Relaxed structures: WMoC

The amount of F in WMoC was varied, by putting it in place of one C atom (next to 4 Mo and 2 W) in cells of 24 and 12 atoms. In each cell the atoms and the lattice relaxed.

WMoC (Pnc2), relaxed in PBEsol (VASP):
{"group": "Pnc2", "cell": {"a": 5.183, "b": 4.721, "c": 6.019}, "sites": [["C", "2a", 0, 0, 0.3784], ["C", "2b", 0.5, 0, 0.6228], ["Mo", "4c", 0.1696, 0.7431, 0.6224], ["W", "4c", 0.3302, 0.2465, 0.877]]}

F substituting for C (next to 4 Mo and 2 W) in WMoC (Pnc2), 25% F, relaxed in r2SCAN (VASP):
12
Lattice="0.0524 -4.7226 0 -5.3013 0.056 0 0 0 -6.2323" pbc="T T T"
C -2.624 -2.333 -5.458
Mo -0.914 -3.61 -5.307
Mo -4.334 -1.056 -5.307
W -3.481 -3.517 -3.925
W -1.768 -1.149 -3.925
C 0 0 -3.811
Mo -0.917 -3.481 -2.488
Mo -4.332 -1.185 -2.488
C -2.651 0.028 -2.397
F 0.026 -2.361 -0.849
W -3.312 -3.65 -0.72
W -1.937 -1.017 -0.72

F substituting for C (next to 4 Mo and 2 W) in WMoC (Pnc2), 25% F, relaxed in PBEsol (VASP):
12
Lattice="0.0391 -4.7063 0 -5.2674 0.0412 0 0 0 -6.1788" pbc="T T T"
C -2.614 -2.333 -5.399
Mo -0.922 -3.605 -5.279
Mo -4.306 -1.06 -5.279
W -3.474 -3.507 -3.876
W -1.754 -1.158 -3.876
C 0 0 -3.791
Mo -0.922 -3.477 -2.462
Mo -4.306 -1.188 -2.462
C -2.634 0.021 -2.363
F 0.02 -2.353 -0.867
W -3.316 -3.631 -0.709
W -1.912 -1.034 -0.709
